Crystal record: Mg4Zn4TeSSe6 (Cm)

Mg4Zn4TeSSe6 was built from Cd2Zn2SSe3 (R3m; itself made from CdSe by substitution) by replacing Cd by Mg, then replacing 50% of the S by Te in an ordered pattern.

How was it computed?
The geometry is from PBEsol (VASP, 450 eV cutoff) under symmetry constraints. Single-point runs followed with the hybrid HSE06 (VASP).

Computing times, on virtual CPUs of a shared Intel Xeon server
Method | k-points | One run
PBEsol (VASP) | 6×4×6 | 3.2 min on 12 CPUs
r2SCAN (VASP) | 6×4×6 | 8.9 min on 12 CPUs
PBE0-1/3 (VASP) | 3×2×3 | 11 min on 16 CPUs
HSE06 (VASP) | 3×2×3 | 7.2 min on 16 CPUs
One run is the wall time to compute the 16-atom cell from scratch, at fixed geometry with those k-points, plus any analysis of its bands, orbitals and charges, which differs between methods.

Spin-orbit coupling is left out of the properties listed below, though the crystal holds Te. The formation energy's elemental references include the S8 molecule.

Where are the atoms?
data_Mg4Zn4TeSSe6
_symmetry_space_group_name_H-M 'Cm'
_symmetry_Int_Tables_number 8
_cell_length_a 27.012
_cell_length_b 4.102
_cell_length_c 7.087
_cell_angle_alpha 90
_cell_angle_beta 94.81
_cell_angle_gamma 90
loop_
_atom_site_label
_atom_site_fract_x
_atom_site_fract_y
_atom_site_fract_z
Te1 0.4725 0 0.1589
S1 0.9755 0 0.6577
Zn1 0.0049 0 0.979
Zn2 0.5029 0 0.522
Zn3 0.6253 0 0.8751
Zn4 0.1198 0 0.3739
Se1 0.8407 0 0.2913
Se2 0.3445 0 0.772
Se3 0.716 0 0.9034
Se4 0.2108 0 0.4042
Se5 0.0957 0 0.0275
Se6 0.5935 0 0.5367
Mg1 0.3702 0 0.1231
Mg2 0.8834 0 0.6291
Mg3 0.7456 0 0.2528
Mg4 0.2489 0 0.7433

What does the calculation predict?
Property | Method and value
Band gap (eV) | PBEsol gives 1.25, HSE06 gives 2.35
Formation energy (eV/atom) | PBEsol gives −0.899
Volume per atom (Å³) | PBEsol gives 24.45

In PBEsol the gap is direct in this ordered cell; the valence edge is mainly Te p; the conduction edge is mainly Zn s and Se s. PBE0-1/3 typically makes a semiconductor's gap 1.1 eV too wide. The hybrid PBE0-1/3 in the program VASP disagrees on the band gap, giving 3.60 eV.

What is known of its stability?
At 0 K, the machine-learned potential SevenNet-0 finds no imaginary vibration in a supercell of 32 atoms.